Tetragonal VCr3F12 from first principles

The starting structure is that of Cu3AsF12 (Im-3m), with Cu replaced by Cr, and As replaced by V.

Method
VASP relaxed the atoms and the lattice in PBE+U, with PBE PAW potentials (F, V_pv, Cr_pv), a 520 eV cutoff, Gaussian smearing of 0.05 eV, U = 3.25 eV on V d, U = 3.7 eV on Cr d and 4×4×4 k-points along the computed cell's own vectors. r2SCAN was run once at that geometry, with no U, from the same starting spins. Its potential for Cr has the 3p shell in the core. The spins are collinear and spin–orbit coupling is left out, so no moment has an orbital part. An atom's moment is the part within a sphere round it, so the atoms' moments needn't add up to the cell's. In a test, such moments on V to Ni lay typically 0.2 to 0.4 μB from measured ordered moments. In a test, a search of spin orders like the one below ended with antiparallel spins for three in four known antiferromagnets, and with parallel ones for seven in eight ferromagnets.

Computing times, on virtual CPUs of a shared Intel Xeon server
Method | k-points | Work | Runs | Total CPU time
PBE+U (VASP) | 4×4×4 | 1 cell of 16 atoms, relaxed | 7 | 64 min
r2SCAN (VASP) | 4×4×4 | 1 cell of 16 atoms, fixed geometry | 1 | 41 min
A total includes any relaxation, mostly from another method's geometry, and further runs for band edges, spin states, other properties or references, whose cells and meshes can differ.

A machine-learned potential finds that the relaxed structure, once disturbed, distorts and gains about 20 meV per atom or more. The relaxed crystal lies within 0.1 Å of the higher symmetry Im-3m. In a test of crystals so near a higher symmetry, about one in twenty had stopped over 1 meV per atom short of its minimum. The PBE+U formation energy is against the pure elements, each relaxed by the same method but with no U on V or Cr. It includes the fitted corrections of Wang et al. (2021) that the Materials Project uses: −0.462 eV for each F, −1.700 eV for each V and −1.999 eV for each Cr. In a test on known compounds, such values lay typically 0.05 eV per atom from measured enthalpies, and over 0.18 in one case of ten. It doesn't show whether the crystal is stable against other compounds.

Results
Property | Method and value
Net spin moment of the 16-atom cell | PBE+U gives 5.00 μB, r2SCAN gives 5.00 μB
Formation energy | PBE+U gives −3.074 eV/atom
Volume | PBE+U gives 14.80 Å³ per atom

In PBE+U the state given has antiparallel spins that don't cancel, and a gap at the computed k-points. Its spins started with sizes of 3 μB on V and 4 μB on Cr. The crystal was first relaxed from a start with parallel spins, and two other patterns of signs were then tried at that geometry. The lower lay 210 meV per atom of Cr or V below the first state, so it was relaxed in its turn and is the one given. The first had parallel spins, with a net moment of 11.00 μB for this cell. An order that wasn't tried may lie lower. The relaxation kept the symmetry of the atoms and their starting spins. Any distortions of under 0.02 Å were then averaged out. The crystal started in the space group Im-3m and ended in I4/mmm. That change may belong to this one state at 0 K, and need not be seen in a sample.

Structure
The crystal is tetragonal (I4/mmm). Its 16-atom cell in JSON:
{"lattice_angstrom": [[-3.8915, 3.8915, 3.9079], [3.8915, -3.8915, 3.9079], [3.8915, 3.8915, -3.9079]], "species": ["F", "F", "F", "F", "F", "F", "F", "F", "F", "F", "F", "F", "V", "Cr", "Cr", "Cr"], "fractional": [[0.25, 0.75, 0.5], [0.7494, 0.0, 0.7494], [0.0, 0.7494, 0.7494], [0.0, 0.2506, 0.2506], [0.2548, 0.2548, 0.0], [0.2506, 0.0, 0.2506], [0.7452, 0.7452, 0.0], [0.75, 0.25, 0.5], [0.5, 0.249, 0.749], [0.5, 0.751, 0.251], [0.249, 0.5, 0.749], [0.751, 0.5, 0.251], [0.0, 0.0, 0.0], [0.5, 0.0, 0.5], [0.0, 0.5, 0.5], [0.5, 0.5, 0.0]]}

Spin moments in μB, in the same order of atoms:
PBE+U: 0.02 0.00 0.00 0.00 0.01 0.00 0.01 0.02 0.00 0.00 0.00 0.00 1.89 2.87 2.87 −2.88
r2SCAN: 0.03 0.01 0.01 0.01 0.00 0.01 0.00 0.03 0.00 0.00 0.00 0.00 1.85 2.83 2.83 −2.82